Relaxed structures: AuCoS2

Films of AuCoS2 with (010) faces were cut to different thicknesses. Each has the bulk's composition, and bare surfaces. Indices refer to the conventional cell of the ordered crystal (P2/c). The in-plane lattice was held at the bulk's, and all atoms relaxed.

AuCoS2 (P2/c), relaxed in r2SCAN:
{"group": "P2/c", "cell": {"a": 6.784, "b": 3.361, "c": 5.88, "beta": 97.93}, "sites": [["Au", "2b", 0.5, 0.5, 0], ["Co", "2e", 0, 0.249, 0.25], ["S", "4g", 0.1702, 0.2685, 0.9467]]}

AuCoS2 (P2/c), relaxed in r2SCAN+rVV10:
{"group": "P2/c", "cell": {"a": 6.774, "b": 3.34, "c": 5.847, "beta": 97.9}, "sites": [["Au", "2b", 0.5, 0.5, 0], ["Co", "2e", 0, 0.2489, 0.25], ["S", "4g", 0.1707, 0.2674, 0.9468]]}

The (010) surface of AuCoS2 (P2/c), 6.6 Å film, relaxed in r2SCAN:
16
Lattice="5.88 0.0092 0 -0.9467 6.7175 0 0 0 18.0121" pbc="T T F"
S 2.555 1.206 6.52
S -0.561 5.516 6.52
Co 4.41 0.007 6.706
Au 2.502 3.362 7.419
Au 5.371 3.37 7.419
Co 1.47 0.002 8.129
S 5.441 1.149 8.162
S 2.432 5.582 8.162
Co 4.41 0.007 9.883
S 2.501 1.145 9.851
S -0.508 5.577 9.851
Au -0.438 3.357 10.593
Au 2.431 3.365 10.593
Co 1.47 0.002 11.306
S 5.495 1.211 11.492
S 2.379 5.52 11.492

The (010) surface of AuCoS2 (P2/c), 6.6 Å film, relaxed in PBEsol:
16
Lattice="5.814 0.0001 0 -0.9463 6.6502 0 0 0 18.0121" pbc="T T F"
S 2.533 1.18 6.561
S -0.572 5.47 6.561
Co 4.361 0 6.722
Au 2.471 3.314 7.486
Au 5.304 3.336 7.486
Co 1.454 0 8.156
S 5.382 1.114 8.183
S 2.393 5.536 8.183
S 2.475 1.114 9.829
S -0.514 5.536 9.829
Co 4.361 0 9.856
Au -0.436 3.314 10.526
Au 2.397 3.336 10.526
Co 1.454 0 11.29
S 5.44 1.18 11.452
S 2.335 5.47 11.452

The (010) surface of AuCoS2 (P2/c), 6.6 Å film, relaxed in r2SCAN+rVV10:
16
Lattice="5.8467 0.0087 0 -0.9419 6.7076 0 0 0 18.0121" pbc="T T F"
S 2.535 1.208 6.524
S -0.554 5.504 6.524
Co 4.385 0.007 6.706
Au 2.486 3.352 7.444
Au 5.342 3.368 7.444
Co 1.462 0.002 8.133
S 5.407 1.147 8.167
S 2.421 5.573 8.167
S 2.484 1.143 9.845
S -0.502 5.569 9.845
Co 4.385 0.007 9.879
Au -0.437 3.348 10.568
Au 2.419 3.364 10.568
Co 1.462 0.002 11.306
S 5.459 1.212 11.488
S 2.37 5.508 11.488

The (010) surface of AuCoS2 (P2/c), 9.9 Å film, relaxed in r2SCAN:
24
Lattice="5.88 0.0092 0 -0.9467 6.7175 0 0 0 21.3226" pbc="T T F"
S 2.555 1.208 6.493
S -0.562 5.515 6.493
Co 4.41 0.007 6.683
Au 2.506 3.363 7.391
Au 5.367 3.369 7.391
Co 1.47 0.002 8.097
S 5.45 1.152 8.13
S 2.423 5.579 8.13
Co 4.41 0.007 9.827
S 2.461 1.147 9.871
S -0.467 5.576 9.871
Au -0.473 3.359 10.661
Au 2.467 3.363 10.661
Co 1.47 0.002 11.495
S 5.401 1.151 11.451
S 2.473 5.58 11.451
Co 4.41 0.007 13.225
S 2.51 1.147 13.193
S -0.517 5.575 13.193
Au -0.434 3.358 13.931
Au 2.427 3.364 13.931
Co 1.47 0.002 14.64
S 5.495 1.212 14.83
S 2.378 5.519 14.83

The (010) surface of AuCoS2 (P2/c), 9.9 Å film, relaxed in PBEsol:
24
Lattice="5.814 0.0001 0 -0.9463 6.6502 0 0 0 21.3226" pbc="T T F"
S 2.535 1.188 6.56
S -0.574 5.462 6.56
Co 4.361 0 6.728
Au 2.473 3.312 7.504
Au 5.302 3.338 7.504
Co 1.454 0 8.136
S 5.392 1.119 8.175
S 2.382 5.532 8.175
Co 4.361 0 9.818
S 2.434 1.113 9.879
S -0.474 5.537 9.879
Au -0.473 3.325 10.661
Au 2.434 3.325 10.661
S 5.341 1.113 11.444
S 2.433 5.538 11.444
Co 1.454 0 11.505
S 2.485 1.119 13.147
S -0.525 5.532 13.147
Co 4.361 0 13.186
Au -0.434 3.312 13.819
Au 2.395 3.338 13.819
Co 1.454 0 14.594
S 5.442 1.189 14.762
S 2.333 5.462 14.762

The (010) surface of AuCoS2 (P2/c), 9.9 Å film, relaxed in r2SCAN+rVV10:
24
Lattice="5.8467 0.0087 0 -0.9419 6.7076 0 0 0 21.3226" pbc="T T F"
S 2.537 1.211 6.509
S -0.555 5.501 6.509
Co 4.385 0.007 6.694
Au 2.491 3.352 7.436
Au 5.338 3.369 7.436
Co 1.462 0.002 8.109
S 5.417 1.151 8.146
S 2.412 5.57 8.146
Co 4.385 0.007 9.829
S 2.446 1.146 9.873
S -0.464 5.566 9.873
Au -0.471 3.354 10.661
Au 2.452 3.358 10.661
Co 1.462 0.002 11.494
S 5.369 1.151 11.45
S 2.459 5.57 11.45
Co 4.385 0.007 13.213
S 2.493 1.146 13.177
S -0.512 5.566 13.177
Au -0.433 3.348 13.886
Au 2.414 3.364 13.886
Co 1.462 0.002 14.629
S 5.46 1.215 14.814
S 2.368 5.505 14.814

The (010) surface of AuCoS2 (P2/c), 13.2 Å film, relaxed in r2SCAN:
32
Lattice="5.88 0.0092 0 -0.9467 6.7175 0 0 0 24.6331" pbc="T T F"
S 2.555 1.208 6.468
S -0.561 5.514 6.468
Co 4.41 0.007 6.652
Au 2.507 3.361 7.37
Au 5.366 3.371 7.37
Co 1.47 0.002 8.073
S 5.45 1.151 8.1
S 2.423 5.58 8.1
Co 4.41 0.007 9.794
S 2.458 1.145 9.848
S -0.465 5.577 9.848
Au 2.468 3.364 10.623
Au 5.405 3.367 10.623
S 5.406 1.154 11.419
S 2.467 5.577 11.419
Co 1.47 0.002 11.471
Co 4.41 0.007 13.162
S 2.466 1.149 13.214
S -0.473 5.573 13.214
Au -0.472 3.359 14.01
Au 2.465 3.363 14.01
Co 1.47 0.002 14.839
S 5.398 1.149 14.785
S 2.475 5.582 14.785
S 2.51 1.147 16.533
S -0.517 5.576 16.533
Co 4.41 0.007 16.56
Au -0.433 3.356 17.263
Au 2.426 3.366 17.263
Co 1.47 0.002 17.981
S 5.495 1.212 18.165
S 2.379 5.519 18.165

The (010) surface of AuCoS2 (P2/c), 13.2 Å film, relaxed in PBEsol:
32
Lattice="5.814 0.0001 0 -0.9463 6.6502 0 0 0 24.6331" pbc="T T F"
S 2.534 1.186 6.56
S -0.574 5.464 6.56
Co 4.361 0 6.724
Au 2.473 3.311 7.504
Au 5.302 3.339 7.504
Co 1.454 0 8.14
S 5.392 1.117 8.172
S 2.382 5.533 8.172
Co 4.361 0 9.809
S 2.434 1.111 9.882
S -0.473 5.539 9.882
Au 2.437 3.327 10.643
Au 5.337 3.323 10.643
S 5.349 1.118 11.432
S 2.426 5.532 11.432
Co 1.454 0 11.496
Co 4.361 0 13.137
S 2.442 1.118 13.201
S -0.481 5.532 13.201
Au -0.47 3.327 13.99
Au 2.43 3.323 13.99
Co 1.454 0 14.824
S 5.341 1.111 14.751
S 2.434 5.539 14.751
Co 4.361 0 16.493
S 2.485 1.117 16.461
S -0.525 5.533 16.461
Au -0.434 3.311 17.129
Au 2.395 3.339 17.129
Co 1.454 0 17.909
S 5.441 1.187 18.073
S 2.333 5.464 18.073

The (010) surface of AuCoS2 (P2/c), 13.2 Å film, relaxed in r2SCAN+rVV10:
32
Lattice="5.8467 0.0087 0 -0.9419 6.7076 0 0 0 24.6331" pbc="T T F"
S 2.536 1.211 6.493
S -0.555 5.501 6.493
Co 4.385 0.007 6.676
Au 2.491 3.351 7.422
Au 5.338 3.37 7.422
Co 1.462 0.002 8.095
S 5.417 1.15 8.129
S 2.412 5.571 8.129
Co 4.385 0.007 9.807
S 2.444 1.145 9.859
S -0.462 5.567 9.859
Au 2.454 3.358 10.637
Au 5.374 3.363 10.637
S 5.376 1.155 11.428
S 2.453 5.566 11.428
Co 1.462 0.002 11.476
Co 4.385 0.007 13.157
S 2.452 1.151 13.205
S -0.471 5.561 13.205
Au -0.469 3.353 13.997
Au 2.451 3.359 13.997
Co 1.462 0.002 14.826
S 5.367 1.149 14.774
S 2.461 5.572 14.774
Co 4.385 0.007 16.538
S 2.493 1.146 16.505
S -0.512 5.566 16.505
Au -0.433 3.346 17.211
Au 2.414 3.366 17.211
Co 1.462 0.002 17.957
S 5.46 1.215 18.14
S 2.369 5.505 18.14

The (010) surface of AuCoS2 (P2/c), 16.6 Å film, relaxed in r2SCAN:
40
Lattice="5.88 0.0092 0 -0.9467 6.7175 0 0 0 27.9436" pbc="T T F"
S 2.555 1.207 6.444
S -0.562 5.515 6.444
Co 4.41 0.007 6.632
Au 2.506 3.363 7.341
Au 5.367 3.368 7.341
Co 1.47 0.002 8.049
S 5.45 1.151 8.078
S 2.423 5.58 8.078
Co 4.41 0.007 9.772
S 2.459 1.146 9.825
S -0.466 5.576 9.825
Au 2.47 3.363 10.606
Au 5.404 3.368 10.606
Co 1.47 0.002 11.447
S 5.407 1.153 11.394
S 2.466 5.579 11.394
Co 4.41 0.007 13.131
S 2.465 1.148 13.191
S -0.472 5.574 13.191
Au -0.473 3.359 13.972
Au 2.467 3.363 13.972
Co 1.47 0.002 14.813
S 5.405 1.153 14.752
S 2.468 5.579 14.752
Co 4.41 0.007 16.497
S 2.467 1.148 16.55
S -0.474 5.574 16.55
Au -0.47 3.359 17.337
Au 2.464 3.363 17.337
S 5.399 1.151 18.119
S 2.474 5.581 18.119
Co 1.47 0.002 18.172
Co 4.41 0.007 19.894
S 2.51 1.147 19.866
S -0.517 5.575 19.866
Au -0.434 3.358 20.603
Au 2.427 3.364 20.603
Co 1.47 0.002 21.312
S 5.495 1.212 21.5
S 2.378 5.519 21.5

The (010) surface of AuCoS2 (P2/c), 16.6 Å film, relaxed in PBEsol:
40
Lattice="5.814 0.0001 0 -0.9463 6.6502 0 0 0 27.9436" pbc="T T F"
S 2.533 1.186 6.561
S -0.573 5.464 6.561
Co 4.361 0 6.722
Au 2.473 3.311 7.507
Au 5.302 3.34 7.507
Co 1.454 0 8.143
S 5.391 1.117 8.171
S 2.383 5.533 8.171
Co 4.361 0 9.81
S 2.434 1.112 9.884
S -0.474 5.539 9.884
Au 2.438 3.327 10.646
Au 5.337 3.323 10.646
S 5.35 1.118 11.43
S 2.425 5.533 11.43
Co 1.454 0 11.497
Co 4.361 0 13.126
S 2.44 1.117 13.205
S -0.479 5.534 13.205
Au -0.473 3.325 13.972
Au 2.434 3.325 13.972
S 5.347 1.117 14.739
S 2.428 5.534 14.739
Co 1.454 0 14.818
Co 4.361 0 16.446
S 2.443 1.118 16.514
S -0.482 5.533 16.514
Au -0.469 3.327 17.297
Au 2.43 3.323 17.297
Co 1.454 0 18.133
S 5.341 1.112 18.06
S 2.433 5.539 18.06
Co 4.361 0 19.8
S 2.484 1.117 19.772
S -0.524 5.533 19.772
Au -0.434 3.311 20.437
Au 2.395 3.34 20.437
Co 1.454 0 21.221
S 5.44 1.186 21.382
S 2.334 5.464 21.382

The (010) surface of AuCoS2 (P2/c), 16.6 Å film, relaxed in r2SCAN+rVV10:
40
Lattice="5.8467 0.0087 0 -0.9419 6.7076 0 0 0 27.9436" pbc="T T F"
S 2.536 1.21 6.479
S -0.555 5.501 6.479
Co 4.385 0.007 6.663
Au 2.49 3.352 7.405
Au 5.339 3.368 7.405
Co 1.462 0.002 8.081
S 5.416 1.15 8.114
S 2.412 5.571 8.114
Co 4.385 0.007 9.794
S 2.444 1.146 9.845
S -0.463 5.566 9.845
Au 2.455 3.358 10.628
Au 5.373 3.363 10.628
S 5.377 1.154 11.413
S 2.452 5.567 11.413
Co 1.462 0.002 11.462
Co 4.385 0.007 13.136
S 2.451 1.149 13.192
S -0.47 5.563 13.192
Au -0.471 3.354 13.972
Au 2.452 3.358 13.972
Co 1.462 0.002 14.808
S 5.374 1.154 14.751
S 2.454 5.567 14.751
Co 4.385 0.007 16.481
S 2.453 1.149 16.531
S -0.472 5.563 16.531
Au -0.468 3.353 17.315
Au 2.449 3.359 17.315
Co 1.462 0.002 18.15
S 5.368 1.15 18.098
S 2.461 5.57 18.098
S 2.493 1.146 19.829
S -0.511 5.566 19.829
Co 4.385 0.007 19.862
Au -0.434 3.348 20.539
Au 2.415 3.364 20.539
Co 1.462 0.002 21.281
S 5.46 1.215 21.464
S 2.368 5.506 21.464
